Computed properties of Cu2Bi2O7 (C2/m)

This crystal was modelled from Ba2As2O7 (C2/m) by replacing As by Bi, then replacing Ba by Cu.

r2SCAN: meta-GGA DFT (VASP), gave the structure
PBEsol: plane-wave DFT (VASP), relaxed for itself
SevenNet-0: machine-learned potential, relaxed for itself
WC: plane-wave DFT with the Wu-Cohen GGA (Quantum ESPRESSO), at the r2SCAN geometry

Computing times, on virtual CPUs of a shared Intel Xeon server
Method | k-points | One run
r2SCAN (VASP) | 6×6×6 | not given
PBEsol (VASP) | 6×6×6 | not given
WC (Quantum ESPRESSO) | 6×6×6 | 3.6 min on 4 CPUs
HSE06 (VASP) | 3×3×3 | not given
SevenNet-0 | n/a | under 1 s on 1 CPU
One run is the wall time to compute the 11-atom cell from scratch, at fixed geometry with those k-points, plus any analysis of its bands, orbitals and charges, which differs between methods.

The cell's proportions changed by 24% as it relaxed. A machine-learned potential finds that this structure, once disturbed, distorts and gains at least 169 meV per atom. Optical values are for the mean permittivity over polarisations, from direct transitions, broadened by 0.1 eV or more, and lack excitons, local fields and phonons. They have a k-mesh of their own (8×8×8), which can leave them a few per cent off. Free electrons have Gaussian fillings of 0.2 eV here, and an assumed damping of 0.1 eV. In tests on known metals, the reflectance of orange or red light was typically 5 points off, but up to 30 in coloured ones such as copper and gold. In tests on known crystals, the index and extinction at 193 nm were typically 0.1 off, and at times 0.6. The density of states is a broadened average over interpolated bands, and can be 20% or more from the value at the Fermi level itself.

Monoclinic, C2/m (No. 12), with a = 6.666 Å, b = 9.061 Å, c = 5.340 Å, β = 94.3°
O 2c (0, 0, 1/2), 4i (0.581, 0, 0.254), 8j (0.261, 0.198, 0.196)
Bi 4i (0.274, 0, 0.382)
Cu 4g (0, 0.295, 0)

Formation energy (eV/atom): r2SCAN gives −0.574, PBEsol gives −0.541, SevenNet-0 gives −0.549
Volume per atom (Å³): r2SCAN gives 14.62, PBEsol gives 14.61, SevenNet-0 gives 16.34
Reflectance at 589 nm (%): r2SCAN gives 27.6, PBEsol gives 36.9
Refractive index at 589 nm: r2SCAN gives 2.55, PBEsol gives 2.45
Extinction coefficient at 193 nm: r2SCAN gives 0.60, PBEsol gives 0.94
Density of states within 0.4 eV of E_F (states/eV per atom): r2SCAN gives 0.38, PBEsol gives 0.45, WC gives 0.44

It has no band gap in r2SCAN, and the states at the Fermi level are mainly Cu d and O p.

At 0 K, SevenNet-0 finds it unstable, with imaginary vibration at the zone centre (down to 92i cm⁻¹).